FePtNi2 (P2/m)

The starting structure is that of Ni3Fe (Pm-3m), with 1/3 of the Ni replaced by Pt in one ordered arrangement.

How was it computed?
The geometry is from PBEsol (VASP, 450 eV cutoff) under symmetry constraints. Values from the machine-learned potential MACE-MPA-0 follow a separate relaxation.

Computing times, on virtual CPUs of a shared server
Method | k-points | One run
PBEsol (VASP) | 7×9×4 | 3.1 min on 16 CPUs
MACE-MPA-0 | n/a | under 1 s on 1 CPU
One run is the wall time to compute the 12-atom cell from scratch, at fixed geometry with those k-points, plus any analysis of its bands, orbitals and charges, which differs between methods.

The density of states is a broadened average over interpolated bands, and can be 20% or more from the value at the Fermi level itself. The spins were started parallel, and another order may lie lower. The k-mesh alone can make changes of about 3% in the density of states, so its trend here is hardly resolved.

Where are the atoms?
The crystal is monoclinic (P2/m). Its primitive cell in POSCAR format:
FePtNi2
1.0
-1.5358 4.9085 0
0 0 -3.6251
-6.541 -4.9122 0
Fe Ni Pt
3 6 3
Direct
0.8399 0 0.6817
0.5 0 0
0.1601 0 0.3183
0.1598 0.5 0.8427
0.6747 0.5 0.8427
0 0 0
0.8402 0.5 0.1573
0.3253 0.5 0.1573
0 0.5 0.5
0.6758 0 0.3232
0.5 0.5 0.5
0.3242 0 0.6768

What does the calculation predict?
Property | PBEsol | MACE-MPA-0
Formation energy (eV/atom) | −0.116 | −0.139
Spin moment per atom (μB) | 1.16 | n/a
Volume per atom (Å³) | 11.98 | 12.58
Bulk modulus (GPa) | n/a | 215
Density of states within 0.4 eV of E_F (states/eV per atom) | 0.95 | n/a

It has no band gap in PBEsol, and the states at the Fermi level are mainly Ni d and Fe d. Local-orbital PBEsol in the program CP2K has no result, as it didn't converge within the allowed steps.

What is known of its stability?
At 0 K, MACE-MPA-0 finds no imaginary vibration in a supercell of 48 atoms.